Relaxed structures: Cu3NbSe3S

One point defect at a time was put into Cu3NbSe3S: S vacancy; Nb vacancy. The perfect cell has 32 atoms. Its lattice was held, and the atoms relaxed.

A neutral S vacancy in Cu3NbSe3S (R3m), 32-atom cell, relaxed in PBE:
{"group": "R3m", "cell": {"a": 15.909, "c": 10.005}, "sites": [["Cu", "9b", 0.0866, 0.1732, 0.1642], ["Cu", "9b", 0.1534, 0.0767, 0.828], ["Cu", "18c", 0.0819, 0.4142, 0.1641], ["Nb", "3a", 0, 0, 0.0137], ["Nb", "9b", 0.1683, 0.3366, 0.3332], ["S", "9b", 0.1676, 0.3352, 0.1007], ["Se", "9b", 0.0839, 0.1678, 0.4128], ["Se", "9b", 0.1685, 0.0843, 0.0781], ["Se", "18c", 0.0033, 0.2473, 0.747]]}

A neutral S vacancy in Cu3NbSe3S (R3m), 32-atom cell, relaxed in r2SCAN:
{"group": "R3m", "cell": {"a": 15.766, "c": 9.881}, "sites": [["Cu", "9b", 0.0867, 0.1734, 0.1639], ["Cu", "9b", 0.151, 0.0755, 0.8268], ["Cu", "18c", 0.0816, 0.414, 0.1641], ["Nb", "3a", 0, 0, 0.0138], ["Nb", "9b", 0.1685, 0.337, 0.3336], ["S", "9b", 0.1677, 0.3354, 0.0991], ["Se", "9b", 0.0837, 0.1675, 0.4133], ["Se", "9b", 0.1693, 0.0847, 0.0786], ["Se", "18c", 0.004, 0.2474, 0.7479]]}

A neutral Nb vacancy in Cu3NbSe3S (R3m), 32-atom cell, spin-polarized, relaxed in PBE:
{"group": "R3m", "cell": {"a": 15.909, "c": 10.005}, "sites": [["Cu", "9b", 0.0817, 0.1635, 0.1563], ["Cu", "9b", 0.1536, 0.0768, 0.8372], ["Cu", "18c", 0.0846, 0.415, 0.1648], ["Nb", "9b", 0.1667, 0.3334, 0.3347], ["S", "3a", 0, 0, 0.7725], ["S", "9b", 0.0012, 0.5006, 0.7693], ["Se", "9b", 0.0823, 0.1645, 0.412], ["Se", "9b", 0.1569, 0.0784, 0.0735], ["Se", "18c", 0.0017, 0.2498, 0.7482]]}
